Cubic Sr3CaCl8 from first principles

Sr3CaCl8 was built from SrCl2 (Fm-3m) by replacing 25% of the Sr by Ca in an ordered pattern.

The geometry is from r2SCAN (VASP, 450 eV cutoff) under symmetry constraints. Single-point runs followed with G0W0@r2SCAN (VASP).

Computing times, on virtual CPUs of a shared Intel Xeon server
Method | k-points | One run
r2SCAN (VASP) | 4×4×4 | not given
mBEEF (VASP) | 4×4×4 | not given
TPSS (VASP) | 4×4×4 | not given
HSE06 (Quantum ESPRESSO) | 2×2×2 | 3.7 min on 8 CPUs
DSH (VASP) | 2×2×2 | not given
G0W0@r2SCAN (VASP) | 2×2×2 | not given
evGW@r2SCAN (VASP) | 2×2×2 | not given
One run is the wall time to compute the 12-atom cell from scratch, at fixed geometry with those k-points, plus any analysis of its bands, orbitals and charges, which differs between methods. One run of DSH (VASP) leaves out the run for its permittivity.

The G0W0@r2SCAN gap is rough, as its basis and k-mesh aren't fully converged. For the thermal conductivity, force constants were fitted to randomly displaced supercells, with k-meshes of their own, for the phonons' Boltzmann equation with three-phonon, four-phonon and isotope scattering. The crystal is perfect, ordered and at its 0 K volume, and conduction and scattering by electrons are left out. With r2SCAN or PBEsol, half of about 90 measured crystals came within a fifth and nine in ten within a factor of 2, not counting the softest and most anharmonic, for which no value is given. Heat that tunnels between modes is added, by Wigner's formula. Where no program gave Born charges under r2SCAN, PBEsol's were used, which in eleven tests changed a value by up to 4%. Where vibrations are sensitive to thermal motion, as here, PBEsol has typically come out a sixth too low. A random alloy can conduct several times less than an ordered one, and tens of times less if its masses differ widely.

The crystal is cubic (Pm-3m). Its primitive cell in extended XYZ format, in Å:
12
Lattice="0 0 6.9225 0 -6.9225 0 6.9225 0 0" pbc="T T T"
Cl 1.701 -5.221 1.701
Cl 5.221 -1.701 1.701
Cl 5.221 -5.221 5.221
Cl 1.701 -1.701 5.221
Cl 5.221 -1.701 5.221
Cl 1.701 -5.221 5.221
Cl 1.701 -1.701 1.701
Cl 5.221 -5.221 1.701
Ca 0 0 0
Sr 3.461 -3.461 0
Sr 3.461 0 3.461
Sr 0 -3.461 3.461

Property | Method and value
Band gap (eV) | r2SCAN gives 5.55, G0W0@r2SCAN gives 7.57
Formation energy (eV/atom) | r2SCAN gives −2.791
Volume per atom (Å³) | r2SCAN gives 27.64
Mean lattice thermal conductivity at 300 K (W/(m K)) | r2SCAN gives 1.45

In r2SCAN the gap is direct in this ordered cell; the valence edge is mainly Cl p. evGW@r2SCAN tends to overestimate gaps. The self-consistent evGW@r2SCAN in the program VASP gives a band gap of 8.17 eV. GLLB-SC in the program GPAW has no result, as it didn't converge within the allowed steps.

At 0 K, r2SCAN finds a vibration that is very soft or unstable, though PBEsol in the program VASP finds no imaginary vibration at the zone centre. Its r2SCAN energy of mixing from SrCl2 and CaCl2 in the Fm-3m structure is +5 meV/atom.